Crystal record: Ti8Rh (I4/mmm)

This crystal was derived from Nb8Rh (I4/mmm) by replacing Nb by Ti.

Structure relaxed by r2SCAN in our DFT code. Relaxed separately: the hybrid HSE06 (our DFT code), PBEsol (VASP) and the machine-learned potential MACE-MPA-0.

Computing times, on virtual CPUs of a shared AMD EPYC server
Method | k-points | One run
r2SCAN (our DFT code) | 10×10×10 | 81 s on 1 CPU
PBEsol (VASP) | 10×10×10 | not given
r2SCAN+D3(BJ) (our DFT code) | 10×10×10 | 1.7 min on 1 CPU
HSE06 (our DFT code) | 10×10×10 | 54 s on 16 CPUs
MACE-MPA-0 | n/a | under 1 s on 1 CPU
PBEsol+DMFT (w2dynamics) | 12×12×12 | not given
One run is the wall time to compute the 9-atom cell from scratch, at fixed geometry with those k-points, plus any analysis of its bands, orbitals and charges, which differs between methods. DMFT's k-points and times are for primitive cells, which can have fewer atoms, and one run covers its bands and all the iterations of its loop.

A machine-learned potential finds that this structure, once disturbed, distorts and gains at least 19 meV per atom. HSE06 tends to make a metal's bands too wide and its moments too large, so a GGA is often nearer to measurement. The density of states is a broadened average over interpolated bands, and can be 20% or more from the value at the Fermi level itself.

The crystal is tetragonal, I4/mmm (No. 139), with a = 9.831 Å, c = 3.062 Å. Its sites are Ti 8h (0.340, 0.340, 0), 8i (0, 0.335, 0); Rh 2a (0, 0, 0).

At 0 K, MACE-MPA-0 finds it unstable against strain.

Method | Formation energy (eV/atom) | Volume per atom (Å³) | Density of states at E_F (states/eV per atom)
r2SCAN | −0.140 | 16.44 | 1.68
HSE06 | −0.108 | 16.37 | 1.23
PBEsol | −0.151 | 15.84 | 1.71
MACE-MPA-0 | −0.162 | 16.37 | n/a

It has no band gap in r2SCAN, and the states at the Fermi level are mainly Ti d. It has none in HSE06 either. Dynamical mean-field theory (PBEsol+DMFT in w2dynamics; U = 4.5 eV and J = 0.67 eV on Rh d; U = 3.7 eV and J = 0.57 eV on Ti d) describes the paramagnet at 600 K. Such results depend on U and J. The paramagnet is a Fermi liquid. It has a mass enhancement of 1.3 and no large unscreened d moment.